Relaxed structures: NaZnF3

Films of NaZnF3 with (001) faces were cut to different thicknesses. Each has the bulk's composition, and bare surfaces. The in-plane lattice was held at the bulk's, and all atoms relaxed.

NaZnF3 (Pnma), relaxed in PBEsol (Quantum ESPRESSO):
{"group": "Pnma", "cell": {"a": 5.6, "b": 7.757, "c": 5.404}, "sites": [["F", "4c", 0.0379, 0.75, 0.6054], ["F", "8d", 0.201, 0.5552, 0.1972], ["Na", "4c", 0.058, 0.25, 0.9837], ["Zn", "4b", 0, 0, 0.5]]}

The (001) surface of NaZnF3 (Pnma), 5.4 Å film, relaxed in PBEsol (Quantum ESPRESSO):
20
Lattice="5.6001 0 0 0 7.7571 0 0 0 17.8328" pbc="T T F"
F 1.732 0.094 6.678
F 1.732 3.785 6.678
Na 2.882 5.818 6.975
F 5.404 5.818 7.034
Na 2.838 1.939 7.496
Zn 0.152 3.957 7.711
Zn 0.152 7.679 7.711
F 5.378 1.939 7.867
F 3.865 4.107 8.342
F 3.865 7.528 8.342
F 1.065 4.107 9.491
F 1.065 7.528 9.491
F 2.578 1.939 9.966
Zn 2.952 3.957 10.122
Zn 2.952 7.679 10.122
Na 0.038 1.939 10.337
F 2.604 5.818 10.799
Na 0.082 5.818 10.858
F 4.532 0.094 11.154
F 4.532 3.785 11.154

The (001) surface of NaZnF3 (Pnma), 8.1 Å film, relaxed in PBEsol (Quantum ESPRESSO):
30
Lattice="5.6001 0 0 0 7.7571 0 0 0 20.5348" pbc="T T F"
F 1.705 0.06 6.676
F 1.705 3.819 6.676
F 5.218 5.818 6.932
Na 2.826 5.818 7.175
Na 2.814 1.939 7.433
Zn 0.072 3.983 7.623
Zn 0.072 7.653 7.623
F 5.318 1.939 7.706
F 3.883 4.104 8.509
F 3.883 7.532 8.509
F 1.038 4.272 9.365
F 1.038 7.363 9.365
F 2.476 1.939 9.757
Na 0.18 1.939 10.052
Zn 2.8 0 10.267
Zn 2.8 3.879 10.267
Na 5.42 5.818 10.483
F 3.124 5.818 10.778
F 4.562 0.394 11.17
F 4.562 3.485 11.17
F 1.717 0.225 12.026
F 1.717 3.653 12.026
F 0.282 5.818 12.829
Zn 5.528 0.105 12.912
Zn 5.528 3.774 12.912
Na 2.786 5.818 13.101
Na 2.774 1.939 13.36
F 0.382 1.939 13.603
F 3.896 3.938 13.859
F 3.896 7.697 13.859

The (001) surface of NaZnF3 (Pnma), 10.8 Å film, relaxed in PBEsol (Quantum ESPRESSO):
40
Lattice="5.6001 0 0 0 7.7571 0 0 0 23.2368" pbc="T T F"
F 1.774 0.066 6.678
F 1.774 3.813 6.678
F 5.306 5.818 6.938
Na 2.887 5.818 7.155
Na 2.884 1.939 7.384
F 5.296 1.939 7.619
Zn 0.127 3.955 7.612
Zn 0.127 7.681 7.612
F 3.953 4.164 8.54
F 3.953 7.472 8.54
F 1.037 4.227 9.369
F 1.037 7.409 9.369
F 2.555 1.939 9.665
Zn 2.825 0.014 10.231
Zn 2.825 3.865 10.231
Na 0.295 1.939 10.302
Na 5.309 5.818 10.297
F 3.047 5.818 10.732
F 4.496 0.412 11.303
F 4.496 3.467 11.303
F 1.696 0.412 11.934
F 1.696 3.467 11.934
F 0.247 5.818 12.505
Na 3.095 1.939 12.934
Na 2.509 5.818 12.94
Zn 0.025 0.014 13.006
Zn 0.025 3.865 13.006
F 5.355 1.939 13.572
F 3.837 4.227 13.867
F 3.837 7.409 13.867
F 1.153 4.164 14.697
F 1.153 7.472 14.697
F 2.496 1.939 15.618
Zn 2.927 3.955 15.625
Zn 2.927 7.681 15.625
Na 0.084 1.939 15.852
Na 0.087 5.818 16.082
F 2.506 5.818 16.299
F 4.574 0.066 16.559
F 4.574 3.813 16.559
